TaTiN2 (Amm2)

This crystal was built from TaNbN2 (Amm2; itself made from TaN by substitution) by rearranging the Nb and Ta atoms into a pattern of space group Amm2, then replacing Nb by Ti.

Method
The geometry is from PBEsol (VASP, 520 eV cutoff) under symmetry constraints. Values from the machine-learned potential MACE-MPA-0 follow a separate relaxation.

Computing times, on virtual CPUs of a shared server
Method | k-points | One run
PBEsol (VASP) | 10×6×10 | 4.5 min on 12 CPUs
MACE-MPA-0 | n/a | under 1 s on 1 CPU
One run is the wall time to compute the 12-atom cell from scratch, at fixed geometry with those k-points, plus any analysis of its bands, orbitals and charges, which differs between methods.

The density of states is a broadened average over interpolated bands, and can be 20% or more from the value at the Fermi level itself. The spins were started parallel, and another order may lie lower.

Structure
The crystal is orthorhombic (Amm2). Its primitive cell in extended XYZ format, in Å:
12
Lattice="0 -2.8984 0.0005 5.5571 0 0 0 1.4505 7.5439" pbc="T T T"
N 4.186 0.001 6.709
N 1.387 0.001 6.709
N 4.182 -1.448 4.201
N 1.391 -1.448 4.201
N 4.18 0 1.655
N 1.393 0 1.655
Ti 2.787 -1.448 7.515
Ti 0.008 0.001 5.049
Ti 0.008 -1.448 7.519
Ta 0.008 -1.449 2.53
Ta 2.787 0.001 5.065
Ta 2.787 -1.449 2.517

Properties
Property | PBEsol | MACE-MPA-0
Formation energy (eV/atom) | −1.472 | −1.277
Spin moment per atom (μB) | 0.01 | n/a
Volume per atom (Å³) | 10.13 | 10.34
Bulk modulus (GPa) | n/a | 327
Density of states within 0.4 eV of E_F (states/eV per atom) | 0.53 | n/a

It has no band gap in PBEsol, and the states at the Fermi level are mainly Ti d and Ta d.

Stability
At 0 K, MACE-MPA-0 finds no imaginary vibration in a supercell of 24 atoms.